Relaxed structures: BaLaNO

Superlattices of BaLaNO and SrLaNO were built with (0001) interfaces. Each has n planes of Ba and then n of Sr, and n was varied. Each stands free: its atoms and lattice relaxed, so the two kinds of layer share one in-plane lattice. The two pure crystals are given unstrained, in the same structure.

BaLaNO (R3m), relaxed in BEEF-vdW (VASP):
{"group": "R3m", "cell": {"a": 3.834, "c": 19.191}, "sites": [["Ba", "3a", 0, 0, 0.0004], ["La", "3a", 0, 0, 0.5026], ["N", "3a", 0, 0, 0.2307], ["O", "3a", 0, 0, 0.7518]]}

BaSrLa2N2O2 (R3m), 1 + 1 superlattice, relaxed in PBEsol (VASP):
{"group": "R3m", "cell": {"a": 3.731, "c": 36.858}, "sites": [["Ba", "3a", 0, 0, 0.9999], ["La", "3a", 0, 0, 0.2483], ["La", "3a", 0, 0, 0.7535], ["N", "3a", 0, 0, 0.1195], ["N", "3a", 0, 0, 0.6142], ["O", "3a", 0, 0, 0.3778], ["O", "3a", 0, 0, 0.8726], ["Sr", "3a", 0, 0, 0.4996]]}

BaSrLa2N2O2 (R3m), 1 + 1 superlattice, relaxed in r2SCAN (VASP):
{"group": "R3m", "cell": {"a": 3.762, "c": 37.222}, "sites": [["Ba", "3a", 0, 0, 0.9998], ["La", "3a", 0, 0, 0.2483], ["La", "3a", 0, 0, 0.7537], ["N", "3a", 0, 0, 0.1196], ["N", "3a", 0, 0, 0.6142], ["O", "3a", 0, 0, 0.3779], ["O", "3a", 0, 0, 0.8725], ["Sr", "3a", 0, 0, 0.4996]]}

BaSrLa2N2O2 (R3m), 1 + 1 superlattice, relaxed in BEEF-vdW (VASP):
{"group": "R3m", "cell": {"a": 3.789, "c": 37.527}, "sites": [["Ba", "3a", 0, 0, 0.0002], ["La", "3a", 0, 0, 0.2462], ["La", "3a", 0, 0, 0.7514], ["N", "3a", 0, 0, 0.3858], ["N", "3a", 0, 0, 0.8806], ["O", "3a", 0, 0, 0.1275], ["O", "3a", 0, 0, 0.6224], ["Sr", "3a", 0, 0, 0.5005]]}

BaSrLa2N2O2 (R3m), 2 + 2 superlattice, relaxed in HSE06 (VASP):
{"group": "R3m", "cell": {"a": 3.749, "c": 74.382}, "sites": [["Ba", "3a", 0, 0, 0.7511], ["Ba", "3a", 0, 0, 0.9986], ["La", "3a", 0, 0, 0.1281], ["La", "3a", 0, 0, 0.3756], ["La", "3a", 0, 0, 0.623], ["La", "3a", 0, 0, 0.8755], ["N", "3a", 0, 0, 0.0585], ["N", "3a", 0, 0, 0.3059], ["N", "3a", 0, 0, 0.5584], ["N", "3a", 0, 0, 0.811], ["O", "3a", 0, 0, 0.1876], ["O", "3a", 0, 0, 0.4402], ["O", "3a", 0, 0, 0.6876], ["O", "3a", 0, 0, 0.9351], ["Sr", "3a", 0, 0, 0.2484], ["Sr", "3a", 0, 0, 0.501]]}

BaSrLa2N2O2 (R3m), 2 + 2 superlattice, relaxed in PBEsol (VASP):
{"group": "R3m", "cell": {"a": 3.731, "c": 73.713}, "sites": [["Ba", "3a", 0, 0, 0.0013], ["Ba", "3a", 0, 0, 0.2487], ["La", "3a", 0, 0, 0.1245], ["La", "3a", 0, 0, 0.3772], ["La", "3a", 0, 0, 0.6246], ["La", "3a", 0, 0, 0.872], ["N", "3a", 0, 0, 0.189], ["N", "3a", 0, 0, 0.4416], ["N", "3a", 0, 0, 0.6942], ["N", "3a", 0, 0, 0.9416], ["O", "3a", 0, 0, 0.065], ["O", "3a", 0, 0, 0.3124], ["O", "3a", 0, 0, 0.5598], ["O", "3a", 0, 0, 0.8124], ["Sr", "3a", 0, 0, 0.4989], ["Sr", "3a", 0, 0, 0.7515]]}

BaSrLa2N2O2 (R3m), 2 + 2 superlattice, relaxed in r2SCAN (VASP):
{"group": "R3m", "cell": {"a": 3.762, "c": 74.437}, "sites": [["Ba", "3a", 0, 0, 0.7512], ["Ba", "3a", 0, 0, 0.9986], ["La", "3a", 0, 0, 0.1282], ["La", "3a", 0, 0, 0.3755], ["La", "3a", 0, 0, 0.6228], ["La", "3a", 0, 0, 0.8755], ["N", "3a", 0, 0, 0.0585], ["N", "3a", 0, 0, 0.3058], ["N", "3a", 0, 0, 0.5584], ["N", "3a", 0, 0, 0.8111], ["O", "3a", 0, 0, 0.1876], ["O", "3a", 0, 0, 0.4403], ["O", "3a", 0, 0, 0.6876], ["O", "3a", 0, 0, 0.9349], ["Sr", "3a", 0, 0, 0.2484], ["Sr", "3a", 0, 0, 0.5011]]}

BaSrLa2N2O2 (R3m), 2 + 2 superlattice, relaxed in BEEF-vdW (VASP):
{"group": "R3m", "cell": {"a": 3.789, "c": 75.054}, "sites": [["Ba", "3a", 0, 0, 0.0014], ["Ba", "3a", 0, 0, 0.2488], ["La", "3a", 0, 0, 0.1244], ["La", "3a", 0, 0, 0.377], ["La", "3a", 0, 0, 0.6245], ["La", "3a", 0, 0, 0.8718], ["N", "3a", 0, 0, 0.189], ["N", "3a", 0, 0, 0.4416], ["N", "3a", 0, 0, 0.6942], ["N", "3a", 0, 0, 0.9416], ["O", "3a", 0, 0, 0.0651], ["O", "3a", 0, 0, 0.3125], ["O", "3a", 0, 0, 0.5599], ["O", "3a", 0, 0, 0.8124], ["Sr", "3a", 0, 0, 0.4989], ["Sr", "3a", 0, 0, 0.7515]]}

SrLaNO (R3m), relaxed in PBEsol (VASP):
{"group": "R3m", "cell": {"a": 3.693, "c": 17.991}, "sites": [["La", "3a", 0, 0, 0.4982], ["N", "3a", 0, 0, 0.7634], ["O", "3a", 0, 0, 0.2519], ["Sr", "3a", 0, 0, 0.0011]]}

SrLaNO (R3m), relaxed in BEEF-vdW (VASP):
{"group": "R3m", "cell": {"a": 3.747, "c": 18.321}, "sites": [["La", "3a", 0, 0, 0.5025], ["N", "3a", 0, 0, 0.2365], ["O", "3a", 0, 0, 0.7477], ["Sr", "3a", 0, 0, 0.9988]]}
